Crystal record: Ga3As2Bi (Cm)

The starting structure is that of GaAs (F-43m), with 1/3 of the As replaced by Bi in one ordered arrangement.

GPAW relaxed the cell in PBE, with GPAW's PBE PAW data sets, plane waves to 500 eV, Gaussian smearing of 0.02 eV. A copy was also relaxed with the machine-learned potential PET-MAD-S 1.6.

Computing times, on virtual CPUs of a shared server
Method | k-points | One run
PBE (GPAW) | 6×4×3 | 5.5 min on 2 CPUs
r2SCAN+D3(BJ) (GPAW) | 6×4×3 | 19 min on 8 CPUs
PET-MAD-S 1.6 | n/a | under 1 s on 1 CPU
One run is the wall time to compute the 12-atom cell from scratch, at fixed geometry with those k-points, plus any analysis of its bands, orbitals and charges, which differs between methods.

The crystal is monoclinic (Cm). Its primitive cell in extended XYZ format, in Å:
12
Lattice="0 4.2315 0 -2.4419 0 6.9386 10.9836 -2.1158 -0.0017" pbc="T T T"
Ga 0.204 0 0.049
Ga 9.734 0 3.507
Ga 5.614 0 4.471
Ga 1.619 0 5.598
Ga 6.987 2.116 1.316
Ga 2.695 2.116 2.39
As 7.346 0 2.657
As 3.213 0 3.687
As -0.788 0 4.879
As 0.365 2.116 1.496
Bi 6.157 2.116 6.066
Bi 4.445 2.116 0.303

Method | Formation energy (eV/atom) | Bulk modulus (GPa)
PBE | −0.190 | 50
PET-MAD-S 1.6 | −0.259 | 54

At 0 K, PBE finds no imaginary vibration at the zone centre.